Computed properties of InAl6P7 (Imm2)

InAl6P7 was built from InGa6P7 (Imm2; itself made from GaP by substitution) by replacing Ga by Al.

r2SCAN: meta-GGA DFT (our DFT code), gave the structure
HSE06: hybrid DFT (our DFT code), relaxed for itself
PBEsol: plane-wave DFT (our DFT code), relaxed for itself

Computing times, on virtual CPUs of a shared Intel Xeon server
Method | k-points | One run
r2SCAN (our DFT code) | 7×7×7 | 3.3 min on 2 CPUs
r2SCAN (VASP) | 7×7×7 | not given
PBEsol (our DFT code) | 7×7×7 | 3.4 min on 1 CPU
r2SCAN+D3(BJ)-ATM (our DFT code) | 7×7×7 | 2.5 min on 1 CPU
HSE06 (our DFT code) | 7×7×7 | 1.8 min on 12 CPUs
DD-RSH-CAM (VASP) | 4×4×4 | not given
One run is the wall time to compute the 14-atom cell from scratch, at fixed geometry with those k-points, plus any analysis of its bands, orbitals and charges, which differs between methods. One run of DD-RSH-CAM (VASP) leaves out the run for its permittivity.

The formation energy's elemental references include orthorhombic P.

data_InAl6P7
_symmetry_space_group_name_H-M 'Imm2'
_symmetry_Int_Tables_number 44
_cell_length_a 3.913
_cell_length_b 27.42
_cell_length_c 5.534
_cell_angle_alpha 90
_cell_angle_beta 90
_cell_angle_gamma 90
loop_
_atom_site_label
_atom_site_fract_x
_atom_site_fract_y
_atom_site_fract_z
P1 0 0.3559 0.7454
P2 0 0.2154 0.7458
P3 0 0.0767 0.7424
P4 0.5 0 0.2851
Al1 0 0.1455 0.9993
Al2 0 0.2856 0.9982
Al3 0 0.4257 0.0012
In1 0 0 0.0001

Band gap (eV): r2SCAN gives 1.68, HSE06 gives 2.03, PBEsol gives 1.24
Formation energy (eV/atom): r2SCAN gives −0.689, HSE06 gives −0.673, PBEsol gives −0.522
Volume per atom (Å³): r2SCAN gives 21.21, HSE06 gives 21.17, PBEsol gives 21.08
Bulk modulus (GPa): PBEsol gives 84

In r2SCAN the gap is direct; the valence edge is mainly P p; the conduction edge is mainly Al p and P s.

At 0 K, PBEsol finds no imaginary vibration at the zone centre.